Relaxed structures: ZrIrNiAl

Films of ZrIrNiAl with (110) faces were cut to different thicknesses. Each has the bulk's composition, and bare surfaces. The in-plane lattice was held at the bulk's, and all atoms relaxed.

The (110) surface of ZrIrNiAl (F-43m), 4.4 Å film, relaxed in r2SCAN (VASP):
8
Lattice="6.2306 0 0 0 4.4057 0 0 0 15.193" pbc="T T F"
Zr 3.069 2.203 6.348
Al 0.012 2.203 6.622
Ir 1.367 0 6.707
Ni 4.898 0 6.68
Ni 1.782 2.203 8.513
Ir 4.482 2.203 8.486
Al 3.128 0 8.571
Zr 6.185 0 8.845

The (110) surface of ZrIrNiAl (F-43m), 4.4 Å film, relaxed in PBEsol (VASP):
8
Lattice="6.2024 0 0 0 4.3857 0 0 0 15.193" pbc="T T F"
Zr 3.051 2.193 6.355
Al 0.012 2.193 6.608
Ir 1.37 0 6.712
Ni 4.87 0 6.689
Ni 1.769 2.193 8.504
Ir 4.471 2.193 8.481
Al 3.113 0 8.585
Zr 6.153 0 8.838

The (110) surface of ZrIrNiAl (F-43m), 6.6 Å film, relaxed in r2SCAN (VASP):
12
Lattice="6.2306 0 0 0 4.4057 0 0 0 17.3859" pbc="T T F"
Zr 3.121 2.203 6.396
Al 0.037 2.203 6.536
Ir 1.505 0 6.62
Ni 4.718 0 6.702
Al 3.065 0 8.693
Zr 6.227 0 8.693
Ni 1.673 2.203 8.693
Ir 4.54 2.203 8.693
Ni 4.718 0 10.684
Ir 1.505 0 10.766
Al 0.037 2.203 10.85
Zr 3.121 2.203 10.99

The (110) surface of ZrIrNiAl (F-43m), 6.6 Å film, relaxed in PBEsol (VASP):
12
Lattice="6.2024 0 0 0 4.3857 0 0 0 17.3859" pbc="T T F"
Zr 3.104 2.193 6.406
Al 0.034 2.193 6.544
Ir 1.501 0 6.628
Ni 4.695 0 6.71
Al 3.053 0 8.693
Zr 6.199 0 8.693
Ni 1.676 2.193 8.693
Ir 4.519 2.193 8.693
Ni 4.695 0 10.676
Ir 1.501 0 10.758
Al 0.034 2.193 10.842
Zr 3.104 2.193 10.98

The (110) surface of ZrIrNiAl (F-43m), 8.8 Å film, relaxed in r2SCAN (VASP):
16
Lattice="6.2306 0 0 0 4.4057 0 0 0 19.5789" pbc="T T F"
Zr 3.098 2.203 6.356
Al 0.045 2.203 6.521
Ir 1.491 0 6.634
Ni 4.741 0 6.71
Al 3.091 0 8.625
Ni 1.612 2.203 8.649
Ir 4.609 2.203 8.608
Zr 0.004 0 8.747
Zr 3.119 2.203 10.832
Ni 4.727 0 10.93
Ir 1.494 0 10.971
Al 6.206 2.203 10.954
Ni 1.626 2.203 12.868
Ir 4.606 2.203 12.945
Al 3.16 0 13.058
Zr 6.214 0 13.223

The (110) surface of ZrIrNiAl (F-43m), 8.8 Å film, relaxed in PBEsol (VASP):
16
Lattice="6.2024 0 0 0 4.3857 0 0 0 19.5789" pbc="T T F"
Zr 3.081 2.193 6.374
Al 0.041 2.193 6.528
Ir 1.487 0 6.645
Ni 4.712 0 6.727
Al 3.077 0 8.645
Ni 1.614 2.193 8.645
Ir 4.589 2.193 8.609
Zr 0.006 0 8.75
Zr 3.107 2.193 10.829
Ni 4.715 0 10.934
Al 6.178 2.193 10.934
Ir 1.487 0 10.97
Ni 1.611 2.193 12.851
Ir 4.588 2.193 12.934
Al 3.143 0 13.051
Zr 6.183 0 13.204
